Relaxed structures: Y3IrCuNiAl3

The Cu and Ni atoms of Y3IrCuNiAl3 were arranged in different patterns on the sites that they share. All patterns used one cell of 18 atoms with 4 of these sites, and the atoms and the lattice relaxed.

Y3IrCuNiAl3 (P-62c), relaxed in PBEsol (GPAW):
{"group": "P-62c", "cell": {"a": 6.977, "c": 7.896}, "sites": [["Al", "6h", 0.0088, 0.7658, 0.75], ["Cu", "2c", "1/3", "2/3", 0.25], ["Ir", "2a", 0, 0, 0], ["Ni", "2d", "1/3", "2/3", 0.75], ["Y", "6g", 0, 0.4196, 0]]}

Y3IrCuNiAl3 (P-62m), relaxed in PBEsol (GPAW):
{"group": "P-62m", "cell": {"a": 6.907, "c": 8.062}, "sites": [["Al", "3f", 0, 0.7628, 0], ["Al", "3g", 0, 0.7638, 0.5], ["Cu", "2c", "1/3", "2/3", 0], ["Ir", "2e", 0, 0, 0.2493], ["Ni", "2d", "1/3", "2/3", 0.5], ["Y", "6i", 0, 0.42, 0.2612]]}
